Crystal record: Ni2Al2Ge (P-3m1)

Ni2Al2Ge was modelled from Co2Al2Si (P-3m1) by replacing Si by Ge, then replacing Co by Ni.

Structure relaxed by r2SCAN in our DFT code. Relaxed separately: the hybrid HSE06 (our DFT code), PBEsol (our DFT code) and the machine-learned potential MACE-MPA-0.

Computing times, on virtual CPUs of a shared Intel Xeon server
Method | k-points | One run
r2SCAN (our DFT code) | 12×12×8 | 46 s on 1 CPU
PBEsol (our DFT code) | 12×12×8 | 62 s on 1 CPU
r2SCAN (our DFT code, second run) | 12×12×8 | 28 s on 1 CPU
HSE06 (our DFT code) | 10×10×7 | 40 s on 4 CPUs
RPA@PBEsol (VASP) | n/a | not given
MACE-MPA-0 | n/a | under 1 s on 1 CPU
One run is the wall time to compute the 5-atom cell from scratch, at fixed geometry with those k-points, plus any analysis of its bands, orbitals and charges, which differs between methods. The RPA's time for a cell covers about twenty starts of its program, on the primitive cell and several k-meshes, which count as one run.

The properties listed below are for a state with no moment on Ni. HSE06 tends to make a metal's bands too wide and its moments too large, so a GGA is often nearer to measurement. The density of states is a broadened average over interpolated bands, and can be 20% or more from the value at the Fermi level itself.

The crystal is trigonal (P-3m1). Its primitive cell in extended XYZ format, in Å:
5
Lattice="0 3.4462 1.9897 0 -3.4462 1.9897 4.9271 0 0" pbc="T T T"
Al 3.181 -1.149 1.99
Al 1.746 1.149 1.99
Ge 0 0 0
Ni 0.752 -1.149 1.99
Ni 4.175 1.149 1.99

Property | r2SCAN | HSE06 | PBEsol | MACE-MPA-0
Formation energy (eV/atom) | −0.471 | −0.526 | −0.502 | −0.456
Volume per atom (Å³) | 13.51 | 13.49 | 13.47 | 13.80
Bulk modulus (GPa) | n/a | 150 | 149 | 141
Density of states at E_F (states/eV per atom) | 0.25 | 0.19 | 0.26 | n/a
Shear modulus (GPa) | n/a | 88 | 84 | 75
Debye temperature from elasticity (K) | n/a | 533 | 519 | 493
Highest phonon at Γ (cm⁻¹) | 375 | 369 | 373 | 340

It has no band gap in r2SCAN, and the states at the Fermi level are mainly Ni d, Al p and Ge p. It has none in HSE06 either.

At 0 K, r2SCAN finds no imaginary vibration at the zone centre. The RPA's numerical error is about 5 meV per atom in a crystal with a clear gap and 15 in one without (40 in a magnetic metal), or at times three times that, so it doesn't resolve smaller differences. Its formation energies count from magnetic elements whose own energies can be 0.1 to 0.2 eV per atom off. In RPA@PBEsol (VASP), at the r2SCAN geometry and so with some strain energy, this crystal's formation energy from the elements is −0.439 eV/atom.